Computed properties of AgCu3O2 (P2)

This crystal was derived from InCu3O2 (P2; itself made from Cu2O by substitution) by replacing In by Ag.

How was it computed?
Structure relaxed by r2SCAN in our DFT code. Also run on that structure: the hybrid HSE06 (VASP). Relaxed separately: PBEsol (our DFT code) and the machine-learned potential MACE-MPA-0+D3(BJ).

Computing times, on virtual CPUs of a shared AMD EPYC server
Method | k-points | One run
r2SCAN (our DFT code) | 5×6×3 | 1.8 min on 1 CPU
PBEsol (our DFT code) | 5×6×3 | 59 s on 1 CPU
LAK (VASP) | 5×6×3 | not given
MGGAC (VASP) | 5×6×3 | not given
HSE06 (VASP) | 3×3×2 | not given
HSE12 (VASP) | 3×3×2 | not given
MACE-MPA-0+D3(BJ) | n/a | under 1 s on 1 CPU
One run is the wall time to compute the 12-atom cell from scratch, at fixed geometry with those k-points, plus any analysis of its bands, orbitals and charges, which differs between methods.

Where are the atoms?
Monoclinic, P2 (No. 3), with a = 4.372 Å, b = 4.224 Å, c = 9.173 Å, β = 98.0°
O 1c (1/2, 0.528, 0), 2e (0.039, 0.999, 0.225), 1d (1/2, 0.477, 1/2)
Cu 2e (0.273, 0.769, 0.113), 2e (0.777, 0.268, 0.112), 2e (0.274, 0.232, 0.364)
Ag 2e (0.231, 0.728, 0.640)

What does the calculation predict?
Property | r2SCAN | HSE06 | PBEsol | MACE-MPA-0+D3(BJ)
Band gap (eV) | 0.58 | 1.71 | 0.32 | n/a
Formation energy (eV/atom) | −0.422 | n/a | −0.312 | −0.343
Volume per atom (Å³) | 13.98 | n/a | 13.66 | 13.81
Harmonic-mean electron mass (m_e) | 1.647 | n/a | 0.899 | n/a
Harmonic-mean hole mass (m_e) | 0.48 | n/a | 0.33 | n/a
Highest TO phonon at Γ (cm⁻¹) | 673 | n/a | 669 | 635

In r2SCAN the gap is direct; the valence edge is mainly Cu d and O p. The hybrid HSE12 in the program VASP disagrees on the band gap, giving 2.15 eV.

What is known of its stability?
At 0 K, r2SCAN finds no imaginary vibration at the zone centre, though PBEsol finds almost no stiffness against one strain.